Relaxed structures: Pd3Bi

One point defect at a time was put into Pd3Bi: Pd vacancy (site 2 of 4); Pd vacancy (site 3 of 4); Bi vacancy (site 1 of 2). The perfect cell has 32 atoms. Its lattice was held, and the atoms relaxed.

A neutral Pd vacancy (site 2 of 4) in Pd3Bi (Pmma), 32-atom cell, relaxed in r2SCAN:
{"group": "Amm2", "cell": {"a": 9.477, "b": 11.601, "c": 10.055}, "sites": [["Bi", "4c", 0.2486, 0, 0.2514], ["Bi", "4c", 0.249, 0, 0.7498], ["Bi", "4d", 0, 0.2456, 0.5734], ["Bi", "4e", 0.5, 0.2499, 0.4251], ["Pd", "2a", 0, 0, 0.0731], ["Pd", "2b", 0.5, 0, 0.4259], ["Pd", "2b", 0.5, 0, 0.9224], ["Pd", "4d", 0, 0.125, 0.3317], ["Pd", "4d", 0, 0.1252, 0.8269], ["Pd", "4e", 0.5, 0.1244, 0.1684], ["Pd", "4e", 0.5, 0.1254, 0.6687], ["Pd", "8f", 0.2466, 0.1237, 0.5029], ["Pd", "8f", 0.2486, 0.1261, 0.9997], ["Pd", "8f", 0.2503, 0.2492, 0.2508]]}

A neutral Pd vacancy (site 2 of 4) in Pd3Bi (Pmma), 32-atom cell, relaxed in PBEsol:
{"group": "Amm2", "cell": {"a": 9.381, "b": 11.504, "c": 9.997}, "sites": [["Bi", "4c", 0.2484, 0, 0.7491], ["Bi", "4c", 0.2487, 0, 0.2508], ["Bi", "4d", 0, 0.2447, 0.5762], ["Bi", "4e", 0.5, 0.25, 0.4229], ["Pd", "2a", 0, 0, 0.0742], ["Pd", "2b", 0.5, 0, 0.4258], ["Pd", "2b", 0.5, 0, 0.9227], ["Pd", "4d", 0, 0.1251, 0.3331], ["Pd", "4d", 0, 0.1257, 0.8305], ["Pd", "4e", 0.5, 0.1247, 0.1675], ["Pd", "4e", 0.5, 0.1254, 0.6677], ["Pd", "8f", 0.2474, 0.1239, 0.502], ["Pd", "8f", 0.2487, 0.1261, 0.9997], ["Pd", "8f", 0.2499, 0.2495, 0.2503]]}

A neutral Pd vacancy (site 3 of 4) in Pd3Bi (Pmma), 32-atom cell, relaxed in r2SCAN:
31
Lattice="0 5.8004 -5.0276 0 -5.8004 -5.0276 -9.4765 0 0" pbc="T T T"
Pd -4.711 -0.004 -10.044
Pd -0.033 -0.011 -10.037
Bi -2.437 0.027 -8.236
Pd -4.738 -1.47 -7.541
Pd 0 -1.411 -7.541
Pd 0 1.465 -7.541
Pd -7.107 -2.869 -6.802
Bi -7.04 0.027 -6.847
Pd -7.073 2.873 -6.822
Pd -2.369 -4.345 -5.825
Pd -2.387 -1.45 -5.798
Pd -2.371 1.444 -5.8
Pd -2.375 4.356 -5.826
Bi -4.741 2.871 -5.077
Bi -4.736 -2.929 -4.979
Bi -0.001 -2.896 -5.04
Pd -9.443 -0.011 -5.046
Pd -4.766 -0.004 -5.039
Bi 0.001 2.904 -5.015
Pd -7.105 -4.356 -4.256
Pd -7.089 4.35 -4.258
Pd -7.101 -1.445 -4.229
Pd -7.108 1.455 -4.23
Bi -2.368 0.001 -3.252
Pd -2.37 2.931 -3.253
Pd -2.403 -2.927 -3.233
Pd -4.738 -1.452 -2.514
Pd 0 -1.457 -2.514
Pd -4.738 1.445 -2.514
Pd 0 1.444 -2.514
Bi -7.109 0.001 -1.776

A neutral Pd vacancy (site 3 of 4) in Pd3Bi (Pmma), 32-atom cell, relaxed in PBEsol:
31
Lattice="0 5.7519 -4.9983 0 -5.7519 -4.9983 -9.3808 0 0" pbc="T T T"
Pd -0.036 -0.007 -9.977
Bi -2.424 0.032 -8.21
Pd -4.69 -1.467 -7.497
Pd 0 -1.397 -7.497
Pd 0 1.451 -7.497
Pd -7.034 -2.847 -6.758
Bi -6.957 0.032 -6.785
Pd -7.012 2.857 -6.779
Pd -2.35 -4.312 -5.805
Pd -2.362 -1.437 -5.784
Pd -2.342 1.433 -5.782
Pd -2.351 4.322 -5.805
Bi -4.691 2.837 -5.059
Bi -0.003 -2.87 -5.01
Pd -9.344 -0.007 -5.018
Pd -4.708 -0.017 -4.999
Bi -9.377 2.882 -4.986
Pd -4.673 5.735 -4.998
Bi -4.69 -2.915 -4.937
Pd -7.039 -4.319 -4.214
Pd -7.03 -1.43 -4.192
Pd -7.03 1.44 -4.192
Pd -7.019 4.315 -4.213
Bi -2.34 0.004 -3.257
Pd -2.369 -2.895 -3.217
Pd -2.347 2.905 -3.239
Pd -4.69 -1.438 -2.499
Pd 0 -1.44 -2.499
Pd -4.69 1.433 -2.499
Pd 0 1.437 -2.499
Bi -7.04 0.004 -1.741

A neutral Bi vacancy (site 1 of 2) in Pd3Bi (Pmma), 32-atom cell, relaxed in r2SCAN:
{"group": "C2/m", "cell": {"a": 10.055, "b": 11.601, "c": 9.477, "beta": 90.0}, "sites": [["Bi", "2a", 0, 0, 0], ["Bi", "2b", 0, 0.5, 0], ["Bi", "2d", 0, 0.5, 0.5], ["Bi", "8j", 0.1761, 0.248, 0.7436], ["Pd", "4g", 0, 0.2525, 0], ["Pd", "4h", 0, 0.2401, 0.5], ["Pd", "4i", 0.1752, 0, 0.7431], ["Pd", "4i", 0.179, 0.5, 0.7531], ["Pd", "8j", 0.0774, 0.1233, 0.2518], ["Pd", "8j", 0.0788, 0.3742, 0.2527], ["Pd", "8j", 0.2447, 0.1213, 0.4962], ["Pd", "8j", 0.2472, 0.1258, 0.9983]]}

A neutral Bi vacancy (site 1 of 2) in Pd3Bi (Pmma), 32-atom cell, relaxed in PBEsol:
{"group": "C2/m", "cell": {"a": 9.997, "b": 11.504, "c": 9.381, "beta": 90.0}, "sites": [["Bi", "2a", 0, 0, 0], ["Bi", "2b", 0, 0.5, 0], ["Bi", "2d", 0, 0.5, 0.5], ["Bi", "8j", 0.1745, 0.2486, 0.7445], ["Pd", "4g", 0, 0.2517, 0], ["Pd", "4h", 0, 0.2409, 0.5], ["Pd", "4i", 0.175, 0, 0.7439], ["Pd", "4i", 0.1794, 0.5, 0.7521], ["Pd", "8j", 0.0781, 0.1233, 0.2526], ["Pd", "8j", 0.0803, 0.3739, 0.2524], ["Pd", "8j", 0.2439, 0.1213, 0.4971], ["Pd", "8j", 0.2475, 0.1257, 0.9989]]}
